Relaxed structures: Cd2InVAs4

In Cd2InVAs4, one V atom in 4 was replaced by Ti, Mo or W. All runs used one cell of 32 atoms, in which the atoms and the lattice relaxed.

Cd2InVAs4 (I-4), relaxed in PBEsol:
{"group": "I-4", "cell": {"a": 5.983, "c": 11.529}, "sites": [["As", "8g", 0.2281, 0.2282, 0.6146], ["Cd", "2a", 0, 0, 0], ["Cd", "2c", 0, 0.5, 0.25], ["In", "2d", 0, 0.5, 0.75], ["V", "2b", 0, 0, 0.5]]}

Cd2InVAs4 (I-4), relaxed in HSE06:
{"group": "I-4", "cell": {"a": 6.042, "c": 11.543}, "sites": [["As", "8g", 0.2243, 0.2278, 0.6149], ["Cd", "2a", 0, 0, 0], ["Cd", "2c", 0, 0.5, 0.25], ["In", "2d", 0, 0.5, 0.75], ["V", "2b", 0, 0, 0.5]]}

Ti substituting for V in Cd2InVAs4 (I-4), 1 in 4, relaxed in PBEsol:
{"group": "I-4", "cell": {"a": 8.465, "c": 23.236}, "sites": [["As", "8g", 0.0008, 0.2275, 0.0574], ["As", "8g", 0.0015, 0.2695, 0.8054], ["As", "8g", 0.0017, 0.7637, 0.5599], ["As", "8g", 0.0024, 0.7256, 0.308], ["Cd", "4e", 0, 0, 0.2526], ["Cd", "4f", 0, 0.5, 0.5008], ["Cd", "8g", 0.2486, 0.751, 0.1255], ["In", "8g", 0.2451, 0.7482, 0.875], ["Ti", "2b", 0, 0, 0.5], ["V", "2a", 0, 0, 0], ["V", "2c", 0, 0.5, 0.25], ["V", "2d", 0, 0.5, 0.75]]}

Ti substituting for V in Cd2InVAs4 (I-4), 1 in 4, relaxed in HSE06:
{"group": "I-4", "cell": {"a": 8.554, "c": 23.267}, "sites": [["As", "8g", 0.0004, 0.7285, 0.8052], ["As", "8g", 0.001, 0.2346, 0.5602], ["As", "8g", 0.002, 0.2252, 0.0575], ["As", "8g", 0.0034, 0.7232, 0.3081], ["Cd", "4e", 0, 0, 0.2527], ["Cd", "4f", 0, 0.5, 0.5017], ["Cd", "8g", 0.2484, 0.2502, 0.8748], ["In", "8g", 0.2451, 0.7488, 0.8749], ["Ti", "2b", 0, 0, 0.5], ["V", "2a", 0, 0, 0], ["V", "2c", 0, 0.5, 0.25], ["V", "2d", 0, 0.5, 0.75]]}

Mo substituting for V in Cd2InVAs4 (I-4), 1 in 4, relaxed in PBEsol:
{"group": "I-4", "cell": {"a": 8.474, "c": 23.131}, "sites": [["As", "8g", 0.0002, 0.2308, 0.5588], ["As", "8g", 0.0003, 0.2713, 0.3068], ["As", "8g", 0.0004, 0.228, 0.0572], ["As", "8g", 0.0007, 0.2723, 0.8073], ["Cd", "4e", 0, 0, 0.2497], ["Cd", "4f", 0, 0.5, 0.0016], ["Cd", "8g", 0.2461, 0.7496, 0.1258], ["In", "8g", 0.2463, 0.25, 0.1262], ["Mo", "2b", 0, 0, 0.5], ["V", "2a", 0, 0, 0], ["V", "2c", 0, 0.5, 0.25], ["V", "2d", 0, 0.5, 0.75]]}

Mo substituting for V in Cd2InVAs4 (I-4), 1 in 4, relaxed in HSE06:
{"group": "I-4", "cell": {"a": 8.548, "c": 23.231}, "sites": [["As", "8g", 0.0009, 0.7261, 0.807], ["As", "8g", 0.0016, 0.226, 0.0571], ["As", "8g", 0.0016, 0.726, 0.3071], ["As", "8g", 0.0021, 0.2281, 0.5589], ["Cd", "4e", 0, 0, 0.2504], ["Cd", "4f", 0, 0.5, 0.0012], ["Cd", "8g", 0.2467, 0.7502, 0.1259], ["In", "8g", 0.2463, 0.249, 0.1261], ["Mo", "2b", 0, 0, 0.5], ["V", "2a", 0, 0, 0], ["V", "2c", 0, 0.5, 0.25], ["V", "2d", 0, 0.5, 0.75]]}

W substituting for V in Cd2InVAs4 (I-4), 1 in 4, relaxed in PBEsol:
{"group": "I-4", "cell": {"a": 8.48, "c": 23.12}, "sites": [["As", "8g", 0.0003, 0.2276, 0.0573], ["As", "8g", 0.0009, 0.2713, 0.3068], ["As", "8g", 0.0011, 0.2723, 0.8073], ["As", "8g", 0.0011, 0.2312, 0.5588], ["Cd", "4e", 0, 0, 0.2497], ["Cd", "4f", 0, 0.5, 0.0023], ["Cd", "8g", 0.2462, 0.7497, 0.1257], ["In", "8g", 0.2452, 0.25, 0.1267], ["V", "2a", 0, 0, 0], ["V", "2c", 0, 0.5, 0.25], ["V", "2d", 0, 0.5, 0.75], ["W", "2b", 0, 0, 0.5]]}

W substituting for V in Cd2InVAs4 (I-4), 1 in 4, relaxed in HSE06:
{"group": "I-4", "cell": {"a": 8.55, "c": 23.238}, "sites": [["As", "8g", 0.0007, 0.7258, 0.8071], ["As", "8g", 0.0012, 0.7263, 0.3069], ["As", "8g", 0.0015, 0.2259, 0.0571], ["As", "8g", 0.0027, 0.2285, 0.5589], ["Cd", "4e", 0, 0, 0.2501], ["Cd", "4f", 0, 0.5, 0.0017], ["Cd", "8g", 0.2462, 0.7501, 0.1259], ["In", "8g", 0.2451, 0.2493, 0.1265], ["V", "2a", 0, 0, 0], ["V", "2c", 0, 0.5, 0.25], ["V", "2d", 0, 0.5, 0.75], ["W", "2b", 0, 0, 0.5]]}
